Relaxed structures: AgCl

Hydrostatic pressure was applied to AgCl. The atoms and the lattice relaxed at each pressure.

AgCl (Fm-3m), at 2 GPa, relaxed in PBEsol (Quantum ESPRESSO):
{"group": "Fm-3m", "cell": {"a": 5.39}, "sites": [["Ag", "4a", 0, 0, 0], ["Cl", "4b", 0, 0, 0.5]]}

AgCl (Fm-3m), at 2 GPa, relaxed in LDA (VASP):
{"group": "Fm-3m", "cell": {"a": 5.31}, "sites": [["Ag", "4a", 0, 0, 0], ["Cl", "4b", 0, 0, 0.5]]}

AgCl (Fm-3m), at 2 GPa, relaxed in PBE+D3(BJ) (SIESTA):
{"group": "Fm-3m", "cell": {"a": 5.46}, "sites": [["Ag", "4a", 0, 0, 0], ["Cl", "4b", 0, 0, 0.5]]}

AgCl (Fm-3m), at 4 GPa, relaxed in PBEsol (Quantum ESPRESSO):
{"group": "Fm-3m", "cell": {"a": 5.34}, "sites": [["Ag", "4a", 0, 0, 0], ["Cl", "4b", 0, 0, 0.5]]}

AgCl (Fm-3m), at 4 GPa, relaxed in LDA (VASP):
{"group": "Fm-3m", "cell": {"a": 5.269}, "sites": [["Ag", "4a", 0, 0, 0], ["Cl", "4b", 0, 0, 0.5]]}

AgCl (Fm-3m), at 4 GPa, relaxed in PBE+D3(BJ) (SIESTA):
{"group": "Fm-3m", "cell": {"a": 5.404}, "sites": [["Ag", "4a", 0, 0, 0], ["Cl", "4b", 0, 0, 0.5]]}

AgCl (Fm-3m), at 6 GPa, relaxed in PBEsol (Quantum ESPRESSO):
{"group": "Fm-3m", "cell": {"a": 5.297}, "sites": [["Ag", "4a", 0, 0, 0], ["Cl", "4b", 0, 0, 0.5]]}

AgCl (Fm-3m), at 6 GPa, relaxed in LDA (VASP):
{"group": "Fm-3m", "cell": {"a": 5.232}, "sites": [["Ag", "4a", 0, 0, 0], ["Cl", "4b", 0, 0, 0.5]]}

AgCl (Fm-3m), at 6 GPa, relaxed in r2SCAN (VASP):
{"group": "Fm-3m", "cell": {"a": 5.374}, "sites": [["Ag", "4a", 0, 0, 0], ["Cl", "4b", 0, 0, 0.5]]}

AgCl (Fm-3m), at 6 GPa, relaxed in PBE+D3(BJ) (SIESTA):
{"group": "Fm-3m", "cell": {"a": 5.357}, "sites": [["Ag", "4a", 0, 0, 0], ["Cl", "4b", 0, 0, 0.5]]}
